Computed properties of ScMnRhPt (F-43m)

The starting structure is a calculated one from the Alexandria database (agm001302194).

r2SCAN: meta-GGA DFT (our DFT code), gave the structure
HSE06: hybrid DFT (our DFT code), relaxed for itself
PBEsol: plane-wave DFT (our DFT code), relaxed for itself

Computing times, on virtual CPUs of a shared AMD EPYC server
Method | k-points | One run
r2SCAN (our DFT code) | 10×10×10 | 58 s on 1 CPU
r2SCAN (VASP) | 10×10×10 | not given
PBEsol (our DFT code) | 10×10×10 | 25 s on 1 CPU
rMS-RPBEl (VASP) | 10×10×10 | not given
MS2 (VASP) | 10×10×10 | not given
r2SCAN+SOC (VASP) | 10×10×10 | not given
HSE06 (our DFT code) | 8×8×8 | 47 s on 6 CPUs
HISS (our DFT code) | 8×8×8 | 45 s on 6 CPUs
PBEsol+DMFT (w2dynamics) | 16×16×16 | not given
One run is the wall time to compute the 4-atom cell from scratch, at fixed geometry with those k-points, plus any analysis of its bands, orbitals and charges, which differs between methods. DMFT's k-points and times are for primitive cells, which can have fewer atoms, and one run covers its bands and all the iterations of its loop.

The formation energy's elemental references include antiferromagnetic fcc Mn. HSE06 tends to make a metal's bands too wide and its moments too large, so a GGA is often nearer to measurement. The density of states is a broadened average over interpolated bands, and can be 20% or more from the value at the Fermi level itself. Bulk ScMnRhPt was computed with parallel spins. At its relaxed geometry under PBEsol, one antiparallel start ends within 15 meV per magnetic atom, so the true order is left open.

{"space_group": "F-43m (No. 216)", "abc_angstrom": [6.319, 6.319, 6.319], "angles": [90, 90, 90], "sites": [["Sc", "4a", 0, 0, 0], ["Mn", "4b", 0, 0, 0.5], ["Rh", "4c", 0.25, 0.25, 0.25], ["Pt", "4d", 0.25, 0.25, 0.75]]}

Property | Method and value
Formation energy (eV/atom) | r2SCAN gives −0.931, HSE06 gives −1.073, PBEsol gives −0.649
Spin moment per atom (μB) | r2SCAN gives 1.22, HSE06 gives 1.24, PBEsol gives 1.16
Volume per atom (Å³) | r2SCAN gives 15.77, HSE06 gives 15.92, PBEsol gives 15.28
Bulk modulus (GPa) | HSE06 gives 155
Density of states at E_F (states/eV per atom) | r2SCAN gives 0.36, HSE06 gives 0.26, PBEsol gives 0.45
Shear modulus (GPa) | HSE06 gives 42

It has no band gap in r2SCAN. It has none in HSE06 or HISS either. Dynamical mean-field theory (PBEsol+DMFT in w2dynamics; U = 6 eV and J = 0.76 eV on Mn d; U = 4.5 eV and J = 0.67 eV on Rh d) describes the paramagnet at 600 K. Such results depend on U and J. The paramagnet is a metal whose carriers scatter strongly off the large moments of Mn, so no mass enhancement is given. It has unscreened d moments of up to 4.0 μB.

At 0 K, r2SCAN finds no imaginary vibration at the zone centre, though PBEsol finds almost no stiffness against one strain.